Relaxed structures: ErFe2Si2

One point defect at a time was put into ErFe2Si2: Fe vacancy; Er vacancy; Fe-on-Er antisite. The perfect cell has 25 atoms. Its lattice was held, and the atoms relaxed.

ErFe2Si2 (I4/mmm), spin-polarized, relaxed in PBEsol:
{"group": "I4/mmm", "cell": {"a": 3.888, "c": 9.493}, "sites": [["Er", "2a", 0, 0, 0], ["Fe", "4d", 0, 0.5, 0.25], ["Si", "4e", 0, 0, 0.3684]]}

A neutral Er vacancy in ErFe2Si2 (I4/mmm), 25-atom cell, spin-polarized, relaxed in PBEsol:
{"group": "I4/m", "cell": {"a": 8.694, "c": 9.493}, "sites": [["Er", "8h", 0.0996, 0.3013, 0.5], ["Fe", "4d", 0, 0.5, 0.25], ["Fe", "16i", 0.0993, 0.8009, 0.2521], ["Si", "4e", 0, 0, 0.3705], ["Si", "16i", 0.0994, 0.2974, 0.1306]]}
